Relaxed structures: In3Ga3N2As4

One point defect at a time was put into In3Ga3N2As4: As vacancy (site 1 of 3); As vacancy (site 3 of 3). The perfect cell has 36 atoms. Its lattice was held, and the atoms relaxed.

In3Ga3N2As4 (Cm), relaxed in r2SCAN+D3(BJ)-ATM:
{"group": "Cm", "cell": {"a": 6.717, "b": 11.666, "c": 6.681, "beta": 109.11}, "sites": [["As", "2a", 0.3734, 0, 0.1116], ["As", "2a", 0.3792, 0.5, 0.6302], ["As", "4b", 0.3671, 0.3269, 0.1117], ["Ga", "2a", 0.4992, 0.5, 0.0065], ["Ga", "4b", 0.4829, 0.1661, 0.9537], ["In", "2a", 0.4678, 0, 0.5271], ["In", "4b", 0.0333, 0.1915, 0.5288], ["N", "4b", 0.3818, 0.1649, 0.643]]}

A neutral As vacancy (site 1 of 3) in In3Ga3N2As4 (Cm), 36-atom cell, relaxed in r2SCAN:
35
Lattice="1.1507 -5.8542 6.3369 1.1507 5.8542 6.3369 -8.9619 0 6.2938" pbc="T T T"
As -1.049 -1.995 5.56
As -4.496 0 5.615
As -1.049 1.995 5.56
Ga -2.199 0 6.278
Ga -2.192 -3.927 6.564
Ga -5.594 -1.978 6.595
Ga 1.19 -1.928 6.611
Ga 1.19 1.928 6.611
Ga -5.594 1.978 6.595
Ga -2.192 3.927 6.564
Ga -8.803 0 6.928
N -2.214 -3.909 8.536
N -2.214 3.909 8.536
N -5.639 -1.937 8.566
N 1.168 -1.926 8.587
N -5.639 1.937 8.566
N 1.168 1.926 8.587
As -2.165 0 8.686
In -6.692 0 9.072
In -0.139 -3.581 9.242
In -0.139 3.581 9.242
In -6.856 -3.646 9.331
In -3.523 -2.211 9.266
In -3.523 2.211 9.266
In -6.856 3.646 9.331
In 0.391 0 9.434
As -6.758 0 11.784
As -3.282 -2.021 11.907
As -3.282 2.021 11.907
As -6.703 -3.9 12.029
As -6.703 3.9 12.029
As 0.243 0 12.147
Ga -4.456 0 12.492
As -4.466 0 14.897
In -1.914 0 15.62

A neutral As vacancy (site 1 of 3) in In3Ga3N2As4 (Cm), 36-atom cell, relaxed in PBEsol:
35
Lattice="1.1498 -5.839 6.3243 1.1498 5.839 6.3243 -8.9339 0 6.2775" pbc="T T T"
Ga 0.057 0 0.758
As -1.041 -1.989 5.523
As -1.041 1.989 5.523
As -4.486 0 5.595
Ga -2.186 0 6.254
Ga -2.187 -3.914 6.532
Ga -2.187 3.914 6.532
Ga -5.598 -1.962 6.589
Ga 1.182 -1.937 6.605
Ga 1.182 1.937 6.605
Ga -5.598 1.962 6.589
N -2.189 -3.908 8.505
N -2.189 3.908 8.505
N -5.614 -1.936 8.564
N 1.17 -1.921 8.574
N -5.614 1.936 8.564
N 1.17 1.921 8.574
As -2.165 0 8.667
In -6.583 0 9.111
In -0.078 -3.652 9.174
In -3.485 -2.227 9.239
In -3.485 2.227 9.239
In -0.078 3.652 9.174
In -6.84 -3.647 9.321
In -6.84 3.647 9.321
In 0.386 0 9.396
As -6.742 0 11.776
As -3.28 -2.033 11.874
As -3.28 2.033 11.874
As -6.713 -3.932 12.029
As -6.713 3.932 12.029
As 0.227 0 12.085
Ga -4.431 0 12.441
As -4.444 0 14.848
In -1.899 0 15.574

A neutral As vacancy (site 1 of 3) in In3Ga3N2As4 (Cm), 36-atom cell, relaxed in r2SCAN+D3(BJ)-ATM:
35
Lattice="1.1453 -5.8329 6.3171 1.1453 5.8329 6.3171 -8.9301 0 6.276" pbc="T T T"
Ga 0.091 0 0.695
As -1.046 -1.985 5.526
As -1.046 1.985 5.526
As -4.481 0 5.595
Ga -2.189 0 6.258
Ga -2.19 -3.907 6.531
Ga -2.19 3.907 6.531
Ga -5.586 -1.962 6.581
Ga 1.179 -1.927 6.592
Ga 1.179 1.927 6.592
Ga -5.586 1.962 6.581
N -2.196 -3.9 8.5
N -2.196 3.9 8.5
N -5.617 -1.93 8.551
N 1.165 -1.92 8.561
N -5.617 1.93 8.551
N 1.165 1.92 8.561
As -2.162 0 8.661
In -6.627 0 9.082
In -0.098 -3.625 9.179
In -3.495 -2.215 9.236
In -3.495 2.215 9.236
In -0.098 3.625 9.179
In -6.835 -3.639 9.315
In -6.835 3.639 9.315
In 0.385 0 9.393
As -6.738 0 11.761
As -3.282 -2.024 11.869
As -3.282 2.024 11.869
As -6.699 -3.908 12.012
As -6.699 3.908 12.012
As 0.217 0 12.086
Ga -4.437 0 12.448
As -4.452 0 14.847
In -1.908 0 15.565

A neutral As vacancy (site 3 of 3) in In3Ga3N2As4 (Cm), 36-atom cell, relaxed in r2SCAN:
35
Lattice="1.1507 -5.8542 6.3369 1.1507 5.8542 6.3369 -8.9619 0 6.2938" pbc="T T T"
As 0.06 -0.087 2.107
As -1.094 -2.001 5.601
As -4.548 0.089 5.617
As -1.089 2.039 5.57
Ga -2.229 0.003 6.307
Ga -2.181 -3.907 6.609
Ga 1.091 1.85 6.643
Ga -2.207 3.947 6.599
Ga 1.134 -1.984 6.651
Ga -5.394 -1.891 6.707
Ga -5.682 2.03 6.687
N -2.196 -3.92 8.571
N -5.556 -1.893 8.606
N 1.112 -1.919 8.595
N 1.166 1.956 8.56
N -2.214 3.94 8.57
As -2.264 0.048 8.685
N -5.648 2.022 8.654
In -0.059 -3.692 9.217
In -3.059 -5.84 9.291
In -6.838 -3.594 9.288
In -3.437 -2.236 9.345
In 0.277 -0.003 9.329
In -6.441 0.052 9.283
In -3.538 2.302 9.282
In -0.109 3.644 9.288
In -6.971 3.706 9.6
As -6.723 -3.917 11.928
As -6.699 -0.006 11.911
As -3.34 2.034 11.939
As -3.309 -2.02 11.978
As 0.124 -0.011 11.964
Ga -7.572 5.435 12.292
Ga -4.435 -0.004 12.651
As -4.455 0.001 15.027

A neutral As vacancy (site 3 of 3) in In3Ga3N2As4 (Cm), 36-atom cell, relaxed in PBEsol:
35
Lattice="1.1498 -5.839 6.3243 1.1498 5.839 6.3243 -8.9339 0 6.2775" pbc="T T T"
As 0.056 -0.078 2.05
As -1.084 -1.998 5.588
As -4.545 0.087 5.614
As -1.064 2.033 5.559
Ga -2.219 0.002 6.297
Ga -2.161 -3.906 6.601
Ga 1.133 -1.986 6.644
Ga 1.144 1.915 6.629
Ga -2.192 3.94 6.582
Ga -5.453 -1.896 6.683
Ga -5.676 2.026 6.68
N -2.19 -3.909 8.561
N -5.552 -1.884 8.598
N 1.113 -1.909 8.591
N 1.167 1.959 8.561
N -2.205 3.934 8.557
As -2.261 0.053 8.678
N -5.643 2.03 8.656
In -0.062 -3.682 9.206
In -3.046 -5.824 9.284
In -6.826 -3.572 9.295
In -3.441 -2.231 9.311
In 0.28 0.015 9.316
In -6.442 0.051 9.271
In -3.528 2.306 9.27
In -0.1 3.65 9.268
In -6.938 3.719 9.522
As -6.719 -3.95 11.921
As -3.29 -2.028 11.944
As -6.69 -0.006 11.889
As 0.172 -0.017 11.949
As -3.317 2.031 11.918
Ga -7.48 5.299 12.205
Ga -4.417 -0.012 12.596
As -4.435 0.019 14.982

A neutral As vacancy (site 3 of 3) in In3Ga3N2As4 (Cm), 36-atom cell, relaxed in r2SCAN+D3(BJ)-ATM:
35
Lattice="1.1453 -5.8329 6.3171 1.1453 5.8329 6.3171 -8.9301 0 6.276" pbc="T T T"
As 0.057 -0.086 2.097
As -1.09 -1.996 5.585
As -4.536 0.084 5.605
As -1.076 2.031 5.553
Ga -2.22 0.003 6.29
Ga -2.172 -3.899 6.588
Ga 1.131 -1.979 6.628
Ga 1.115 1.888 6.615
Ga -2.199 3.93 6.575
Ga -5.422 -1.888 6.679
Ga -5.663 2.022 6.667
N -2.19 -3.906 8.546
N 1.162 1.953 8.536
N -2.207 3.927 8.544
N -5.543 -1.886 8.583
N 1.11 -1.912 8.57
N -5.635 2.021 8.634
As -2.259 0.05 8.663
In -0.062 -3.678 9.193
In -3.048 -5.818 9.269
In -6.818 -3.578 9.27
In -3.432 -2.228 9.309
In 0.278 0.004 9.296
In -6.423 0.051 9.263
In -3.528 2.297 9.259
In -0.11 3.633 9.263
In -6.943 3.699 9.562
As -6.704 -3.917 11.897
As -3.298 -2.017 11.936
As -6.683 0 11.879
As 0.133 -0.017 11.924
As -3.331 2.029 11.906
Ga -7.529 5.378 12.25
Ga -4.421 -0.008 12.605
As -4.441 0.003 14.979
